Relaxed structures from a DFT study of In on As's site in As2Se3 (P21/c)

They can include metastable forms and reference structures, such as a clean host or a free molecule. Learned potentials proposed many of the starting structures, and made any amorphous part.

A periodic cell (As47InSe72, charge -1, atomic moments summing to 0.6 μB), relaxed in r2SCAN+rVV10:
120
Lattice="0.1042 9.9959 12.0943 -0.1042 9.9959 -12.0943 -12.9675 9.9959 -0.0064" pbc="T T T"
Se -2.466 12.025 -10.666
Se -6.434 15.905 -10.268
As -11.361 18.005 -9.282
As -3.872 13.019 -8.932
Se -13.017 20.894 -8.025
Se -4.476 10.897 -7.942
Se -12.757 17.004 -7.539
Se -8.42 17.003 -7.541
Se -6.625 13.805 -7.261
Se -2.277 13.768 -7.292
As -1.534 11.739 -6.238
As -5.974 11.752 -6.222
As -10.32 21.766 -6.223
As -11.353 18.241 -5.95
As -2.69 8.253 -5.923
As -7.021 18.238 -5.944
Se -2.049 6.194 -4.879
Se -10.685 16.194 -4.895
Se -6.356 16.195 -4.883
Se -2.092 16.183 -4.879
Se -0.118 12.999 -4.789
Se -8.857 12.972 -4.609
Se -4.548 12.985 -4.636
Se -8.941 22.961 -4.594
Se -4.2 9.102 -4.198
Se -12.863 19.09 -4.227
Se -8.536 19.09 -4.227
Se -4.227 19.113 -4.238
As -4.804 6.976 -3.21
As -0.467 6.973 -3.218
As -9.113 16.973 -3.224
As -4.785 16.998 -3.213
As -0.532 16.975 -3.204
As -10.265 11.969 -2.889
As -5.922 11.971 -2.893
In -1.783 11.996 -2.914
As -10.389 21.947 -2.873
As -6.016 21.973 -2.872
Se -2.252 4.093 -1.873
Se -10.85 14.092 -1.909
Se -6.522 14.077 -1.871
Se -10.938 24.056 -1.859
Se -2.3 14.326 -1.693
Se -6.222 7.978 -1.493
Se -1.872 7.963 -1.484
Se -10.519 17.967 -1.489
Se -6.206 17.996 -1.487
Se -1.895 18.064 -1.491
Se -4.278 11.238 -1.267
Se -0.073 1.206 -1.211
Se -0.027 11.07 -1.156
Se -8.694 11.177 -1.232
Se -8.776 21.173 -1.213
Se -4.434 21.194 -1.208
As -3.772 3.248 -0.158
As -8.028 13.212 -0.155
As -12.361 13.253 -0.188
As -8.141 23.224 -0.167
As -3.741 13.313 -0.107
As -12.459 23.12 -0.15
As -0.479 6.744 0.122
As -4.821 6.752 0.103
As -9.112 16.743 0.109
As -0.552 16.738 0.086
As -4.79 16.779 0.114
As -9.159 26.713 0.105
Se -8.513 8.779 1.146
Se -4.16 8.807 1.139
Se -12.829 28.778 1.144
Se -12.767 18.779 1.174
Se -8.487 18.795 1.171
Se -4.173 18.834 1.181
Se -10.952 12.005 1.369
Se -6.644 11.95 1.419
Se -6.717 22.015 1.433
Se -2.347 12 1.469
Se -10.97 22.004 1.5
Se -2.011 5.907 1.829
Se -10.62 15.869 1.821
Se -6.305 15.908 1.826
Se -2.051 15.93 1.834
Se -10.684 25.877 1.815
As -6.93 8.027 2.818
As -2.598 8.028 2.82
As -6.909 18.014 2.834
As -2.592 18.052 2.844
As -11.233 17.97 2.851
As -12.33 13.02 3.112
As -8.074 12.961 3.15
As -3.766 12.988 3.181
As -12.391 23.007 3.183
As -8.109 23.017 3.169
Se -8.645 10.863 4.181
Se -4.356 10.882 4.203
Se -0.019 10.901 4.208
Se -8.665 20.896 4.181
Se -4.005 7.014 4.543
Se -12.656 16.966 4.561
Se -8.304 16.995 4.562
Se -3.989 17.028 4.573
Se -10.703 13.809 4.728
Se -6.523 13.787 4.826
Se -2.214 13.79 4.863
Se -10.834 23.792 4.872
As -5.89 11.749 5.902
As -1.546 11.747 5.91
As -10.173 21.741 5.904
As -2.61 8.239 6.147
As -11.259 18.198 6.154
As -6.924 18.232 6.165
Se -10.624 16.149 7.212
Se -6.256 16.183 7.206
Se -4.498 12.986 7.503
Se -0.148 12.981 7.505
Se -12.769 19.071 7.863
Se -8.455 19.053 7.878
As -9.046 16.931 8.872
As -1.553 11.973 9.226
Se -6.504 14.088 10.221
Se -10.444 17.951 10.596

A periodic cell (As23InSe36, charge -1, atomic moments summing to 0.5 μB), relaxed in r2SCAN+rVV10:
60
Lattice="0 9.9959 0 0.1042 0 12.0943 12.9675 0 0.0064" pbc="T T T"
As 12.347 6.758 0.126
As 3.798 6.727 0.159
As 8.117 6.817 0.163
Se 0.132 8.77 1.225
Se 4.403 8.782 1.226
Se 8.735 8.891 1.197
Se 2.038 2.012 1.516
Se 6.255 1.969 1.464
Se 10.617 2.059 1.521
Se 2.25 5.845 1.84
Se 6.616 5.926 1.869
Se 10.838 5.951 1.887
As 1.647 7.936 2.891
As 6.005 8.037 2.879
As 10.289 8.082 2.882
As 0.605 3.033 3.195
As 4.818 2.992 3.195
As 9.136 3.047 3.164
Se 4.3 0.861 4.213
Se 8.536 0.874 4.179
Se 12.926 0.886 4.152
Se 0.219 6.932 4.598
Se 4.634 6.993 4.612
Se 8.901 7.044 4.601
Se 10.684 3.8 4.836
Se 2.194 3.773 4.865
Se 6.387 3.795 4.863
As 11.338 1.678 5.809
As 2.761 1.705 5.934
As 7.051 1.723 5.873
As 1.597 8.205 6.189
As 6.026 8.221 6.207
As 10.352 8.252 6.181
Se 12.768 2.911 7.305
Se 2.266 6.163 7.278
Se 6.749 6.2 7.269
Se 10.9 6.167 7.318
Se 8.501 2.982 7.441
Se 4.16 2.914 7.545
Se 0.081 9.125 7.824
Se 4.476 9.046 7.901
Se 8.825 9.162 7.864
As 3.874 6.928 8.907
As 8.29 7.043 8.944
As 12.471 6.968 8.944
As 7.205 1.959 9.198
As 2.727 1.911 9.259
In 11.408 2.336 9.398
Se 2.175 4.037 10.244
Se 6.594 4.037 10.262
Se 10.775 4.574 10.495
Se 9.127 1.3 10.605
Se 2.496 7.941 10.643
Se 6.814 8.023 10.641
Se 11.134 8.104 10.65
Se 4.327 1.145 10.908
Se 13.012 1.119 11.018
As 5.006 3.196 11.933
As 0.692 3.178 12.007
As 9.355 3.311 12.034

A periodic cell (As23InSe36), relaxed in HSE06:
60
Lattice="0 9.9959 0 0.1042 0 12.0943 12.9675 0 0.0064" pbc="T T T"
As 3.774 6.727 0.176
As 8.1 6.814 0.157
As 12.381 6.763 0.164
Se 0.114 8.769 1.244
Se 4.375 8.775 1.219
Se 8.734 8.858 1.189
Se 6.224 2.025 1.447
Se 2.038 2.033 1.519
Se 10.567 2.087 1.499
Se 2.24 5.884 1.857
Se 6.596 5.974 1.862
Se 10.835 5.994 1.868
As 1.647 7.962 2.9
As 5.966 8.051 2.874
As 10.295 8.098 2.867
As 0.624 3.038 3.195
As 4.813 3.034 3.174
As 9.096 3.062 3.154
Se 8.481 0.942 4.103
Se 12.926 0.926 4.115
Se 4.304 0.915 4.181
Se 0.252 6.965 4.615
Se 4.619 7.015 4.604
Se 8.916 7.07 4.587
Se 6.366 3.816 4.842
Se 10.653 3.756 4.837
Se 2.196 3.765 4.867
As 7.009 1.749 5.827
As 11.318 1.669 5.762
As 2.776 1.706 5.898
As 1.646 8.156 6.217
As 5.988 8.21 6.223
As 10.323 8.215 6.205
Se 12.728 2.823 7.306
Se 2.294 6.13 7.285
Se 6.691 6.191 7.267
Se 10.92 6.182 7.281
Se 8.458 2.945 7.405
Se 4.152 2.871 7.536
Se 0.146 9.031 7.905
Se 4.452 9.007 7.917
Se 8.783 9.101 7.872
As 3.872 6.907 8.924
As 8.227 7.018 8.933
As 12.494 6.961 8.939
As 7.197 1.928 9.171
As 2.741 1.881 9.25
In 11.424 2.304 9.439
Se 2.155 3.987 10.228
Se 6.589 3.98 10.227
Se 9.122 1.28 10.579
Se 10.71 4.513 10.56
Se 2.496 7.911 10.649
Se 6.806 7.994 10.642
Se 11.174 8.058 10.655
Se 4.33 1.152 10.904
Se 13.011 1.096 11.053
As 4.989 3.204 11.895
As 0.706 3.154 12
As 9.276 3.264 11.995

A periodic cell (As23InSe36, charge -1, net moment 1 μB), relaxed in HSE06:
60
Lattice="0 9.9959 0 0.1042 0 12.0943 12.9675 0 0.0064" pbc="T T T"
As 3.775 6.747 0.167
As 12.367 6.723 0.155
As 8.107 6.794 0.168
Se 0.103 8.749 1.207
Se 4.383 8.805 1.195
Se 8.741 8.847 1.195
Se 6.241 2.049 1.446
Se 2.03 2.063 1.464
Se 10.563 2.071 1.486
Se 2.253 5.9 1.851
Se 6.578 5.971 1.863
Se 10.835 5.964 1.87
As 1.646 7.991 2.874
As 5.969 8.069 2.851
As 10.294 8.075 2.867
As 0.632 3.054 3.147
As 4.838 3.026 3.184
As 9.163 3.035 3.201
Se 0.034 0.946 4.104
Se 4.311 0.921 4.199
Se 8.546 0.937 4.195
Se 0.264 6.991 4.598
Se 4.623 7.051 4.593
Se 8.916 7.076 4.598
Se 2.224 3.82 4.79
Se 6.401 3.823 4.849
Se 10.738 3.777 4.844
As 11.496 1.751 5.849
As 2.746 1.778 5.873
As 7.044 1.787 5.891
As 1.648 8.183 6.206
As 5.996 8.236 6.22
As 10.323 8.23 6.218
Se 12.904 2.946 7.336
Se 2.318 6.151 7.255
Se 6.677 6.202 7.252
Se 10.923 6.173 7.258
Se 4.12 2.923 7.518
Se 8.467 2.963 7.497
Se 0.134 9.015 7.903
Se 4.462 9.028 7.917
Se 8.818 9.085 7.919
As 3.881 6.919 8.912
As 12.485 6.927 8.925
As 8.23 6.982 8.925
As 2.713 1.921 9.233
In 11.286 1.911 9.221
As 7.103 1.977 9.238
Se 2.143 4.014 10.226
Se 6.496 4.064 10.246
Se 10.8 4.258 10.433
Se 2.49 7.915 10.632
Se 6.826 7.973 10.639
Se 11.155 8.004 10.643
Se 4.319 1.194 10.887
Se 8.726 1.285 10.879
Se 13.055 1.05 10.99
As 0.626 3.12 11.925
As 4.955 3.231 11.931
As 9.295 3.349 12.003

A periodic cell (As23InSe36, charge -2), relaxed in HSE06:
60
Lattice="0 9.9959 0 0.1042 0 12.0943 12.9675 0 0.0064" pbc="T T T"
As 3.787 6.749 0.166
As 12.344 6.694 0.158
As 8.121 6.774 0.176
Se 0.094 8.748 1.17
Se 4.402 8.816 1.177
Se 8.758 8.839 1.188
Se 2.078 2.079 1.445
Se 6.23 2.054 1.447
Se 10.55 2.029 1.48
Se 2.277 5.919 1.862
Se 10.819 5.948 1.886
Se 6.587 5.992 1.884
As 5.984 8.107 2.845
As 1.635 8.021 2.853
As 10.305 8.076 2.87
As 0.672 3.05 3.117
As 4.803 3.011 3.172
As 9.201 3.009 3.225
Se 0.09 0.955 4.103
Se 4.273 0.943 4.244
Se 8.563 0.938 4.27
Se 0.276 7.023 4.593
Se 4.633 7.097 4.588
Se 8.912 7.115 4.609
Se 2.249 3.878 4.746
Se 6.382 3.83 4.826
Se 10.8 3.782 4.833
As 7.014 1.827 5.917
As 11.616 1.804 5.933
As 2.664 1.856 5.902
As 1.664 8.193 6.207
As 6.008 8.266 6.227
As 10.331 8.258 6.245
Se 2.35 6.153 7.238
Se 6.649 6.202 7.23
Se 10.932 6.173 7.238
Se 0.07 3.009 7.37
Se 4.084 2.97 7.526
Se 8.388 3.034 7.524
Se 0.124 9.001 7.891
Se 4.466 9.039 7.923
Se 8.855 9.046 7.986
As 3.898 6.921 8.908
As 8.206 6.921 8.919
As 12.481 6.904 8.92
In 11.179 1.55 9.06
As 2.652 1.954 9.236
As 7.026 2.026 9.261
Se 2.131 4.054 10.229
Se 6.421 4.114 10.268
Se 10.901 4.075 10.376
Se 2.502 7.913 10.628
Se 6.833 7.942 10.644
Se 11.144 7.972 10.639
Se 0.198 1.032 10.934
Se 4.29 1.209 10.872
Se 8.536 1.274 10.956
As 0.606 3.084 11.9
As 4.906 3.232 11.954
As 9.344 3.334 11.953

A periodic cell (As23InSe36), relaxed in DD-RSH-CAM:
60
Lattice="0 9.9959 0 0.1042 0 12.0943 12.9675 0 0.0064" pbc="T T T"
As 3.774 6.729 0.176
As 8.1 6.816 0.157
As 12.381 6.764 0.164
Se 0.114 8.77 1.246
Se 4.374 8.776 1.22
Se 8.733 8.858 1.192
Se 6.223 2.024 1.447
Se 2.038 2.031 1.518
Se 10.564 2.086 1.497
Se 2.241 5.887 1.857
Se 6.596 5.977 1.862
Se 10.835 5.997 1.869
As 1.645 7.963 2.901
As 5.964 8.052 2.875
As 10.294 8.1 2.869
As 0.626 3.039 3.193
As 4.814 3.035 3.174
As 9.097 3.063 3.152
Se 8.481 0.944 4.102
Se 12.926 0.928 4.113
Se 4.306 0.918 4.181
Se 0.254 6.964 4.616
Se 4.62 7.014 4.605
Se 8.918 7.069 4.588
Se 6.367 3.817 4.841
Se 10.652 3.757 4.835
Se 2.197 3.765 4.865
As 11.321 1.672 5.761
As 7.01 1.751 5.826
As 2.776 1.707 5.898
As 1.646 8.154 6.218
As 5.988 8.208 6.224
As 10.323 8.213 6.206
Se 12.731 2.828 7.301
Se 2.294 6.129 7.287
Se 6.691 6.189 7.268
Se 10.919 6.181 7.283
Se 8.459 2.945 7.405
Se 4.15 2.872 7.535
Se 0.147 9.03 7.905
Se 4.452 9.005 7.917
Se 8.783 9.1 7.873
As 3.87 6.906 8.926
As 8.225 7.018 8.934
As 12.493 6.961 8.939
As 2.743 1.88 9.25
As 7.196 1.928 9.169
In 11.418 2.297 9.433
Se 2.155 3.985 10.227
Se 6.589 3.979 10.227
Se 9.114 1.278 10.584
Se 10.711 4.511 10.562
Se 2.497 7.913 10.649
Se 6.807 7.995 10.642
Se 11.176 8.059 10.654
Se 4.331 1.151 10.903
Se 13.014 1.094 11.052
As 4.99 3.201 11.894
As 0.707 3.151 11.999
As 9.274 3.265 11.995

A periodic cell (As23InSe36, charge -1, net moment 1 μB), relaxed in DD-RSH-CAM:
60
Lattice="0 9.9959 0 0.1042 0 12.0943 12.9675 0 0.0064" pbc="T T T"
As 3.775 6.749 0.168
As 12.367 6.726 0.156
As 8.107 6.797 0.169
Se 0.103 8.751 1.209
Se 4.383 8.806 1.196
Se 8.741 8.848 1.197
Se 6.24 2.048 1.446
Se 2.029 2.061 1.464
Se 10.562 2.07 1.486
Se 2.254 5.902 1.851
Se 6.579 5.973 1.863
Se 10.834 5.966 1.871
As 1.645 7.991 2.874
As 5.967 8.07 2.851
As 10.293 8.075 2.868
As 0.634 3.055 3.146
As 4.839 3.026 3.183
As 9.164 3.036 3.201
Se 0.035 0.948 4.104
Se 4.312 0.923 4.199
Se 8.546 0.937 4.195
Se 0.265 6.99 4.598
Se 4.625 7.05 4.593
Se 8.917 7.075 4.599
Se 2.225 3.821 4.789
Se 6.401 3.824 4.848
Se 10.737 3.78 4.843
As 11.496 1.754 5.848
As 2.747 1.78 5.872
As 7.044 1.789 5.89
As 1.648 8.181 6.207
As 5.996 8.234 6.221
As 10.324 8.228 6.219
Se 12.903 2.948 7.334
Se 2.318 6.149 7.256
Se 6.677 6.2 7.253
Se 10.922 6.172 7.259
Se 4.118 2.925 7.517
Se 8.465 2.964 7.497
Se 0.133 9.014 7.903
Se 4.462 9.026 7.917
Se 8.82 9.085 7.92
As 3.88 6.919 8.913
As 12.484 6.926 8.926
As 8.229 6.982 8.925
As 2.715 1.92 9.232
In 11.279 1.905 9.216
As 7.103 1.975 9.236
Se 2.142 4.011 10.226
Se 6.496 4.062 10.247
Se 10.801 4.258 10.435
Se 2.492 7.917 10.632
Se 6.827 7.975 10.639
Se 11.156 8.005 10.644
Se 4.32 1.194 10.886
Se 8.725 1.284 10.877
Se 13.057 1.049 10.989
As 0.626 3.118 11.925
As 4.955 3.229 11.93
As 9.295 3.347 12.001

A periodic cell (As23InSe36, charge -2), relaxed in DD-RSH-CAM:
60
Lattice="0 9.9959 0 0.1042 0 12.0943 12.9675 0 0.0064" pbc="T T T"
As 12.344 6.697 0.16
As 3.788 6.751 0.167
As 8.121 6.777 0.177
Se 0.093 8.749 1.173
Se 4.401 8.817 1.178
Se 8.758 8.841 1.19
Se 2.076 2.076 1.443
Se 6.23 2.054 1.446
Se 10.549 2.028 1.479
Se 2.279 5.921 1.862
Se 10.818 5.95 1.886
Se 6.587 5.994 1.884
As 5.982 8.107 2.845
As 1.634 8.022 2.854
As 10.303 8.077 2.871
As 0.674 3.05 3.115
As 4.806 3.012 3.172
As 9.202 3.009 3.225
Se 0.09 0.956 4.103
Se 4.274 0.946 4.243
Se 8.565 0.94 4.272
Se 0.277 7.022 4.593
Se 4.635 7.097 4.588
Se 8.913 7.116 4.611
Se 2.25 3.878 4.745
Se 6.383 3.832 4.826
Se 10.799 3.785 4.831
As 7.014 1.828 5.916
As 11.613 1.806 5.93
As 2.665 1.857 5.901
As 1.664 8.191 6.209
As 6.008 8.264 6.229
As 10.332 8.257 6.247
Se 2.351 6.152 7.239
Se 6.649 6.201 7.232
Se 10.931 6.172 7.239
Se 0.066 3.009 7.37
Se 4.082 2.972 7.526
Se 8.386 3.035 7.524
Se 0.121 8.999 7.891
Se 4.467 9.036 7.924
Se 8.861 9.047 7.988
As 3.897 6.92 8.908
As 8.204 6.922 8.92
As 12.479 6.904 8.92
In 11.177 1.551 9.059
As 2.655 1.952 9.235
As 7.027 2.025 9.26
Se 2.13 4.05 10.227
Se 6.421 4.112 10.268
Se 10.903 4.073 10.377
Se 2.503 7.913 10.628
Se 6.835 7.944 10.645
Se 11.145 7.973 10.64
Se 0.197 1.03 10.933
Se 4.291 1.208 10.871
Se 8.54 1.272 10.951
As 0.605 3.082 11.898
As 4.906 3.231 11.954
As 9.345 3.331 11.953
